Relaxed structures: TaVO5

In TaVO5, every O atom was replaced by S or Se. Each began in the structure of TaVO5, and the atoms and the lattice relaxed within its symmetry.

TaVS5 (I4mm), unstable to distortion according to a learned potential, relaxed in PBEsol (VASP):
{"group": "I4mm", "cell": {"a": 6.249, "c": 11.084}, "sites": [["S", "2a", 0, 0, 0.0053], ["S", "8c", 0.2447, 0.2447, 0.248], ["Ta", "2a", 0, 0, 0.8026], ["V", "2a", 0, 0, 0.2002]]}

TaVSe5 (I4mm), unstable to distortion according to a learned potential, relaxed in PBEsol (VASP):
{"group": "I4mm", "cell": {"a": 6.578, "c": 11.707}, "sites": [["Se", "2a", 0, 0, 0.0047], ["Se", "8c", 0.2453, 0.2453, 0.2481], ["Ta", "2a", 0, 0, 0.8032], ["V", "2a", 0, 0, 0.1998]]}
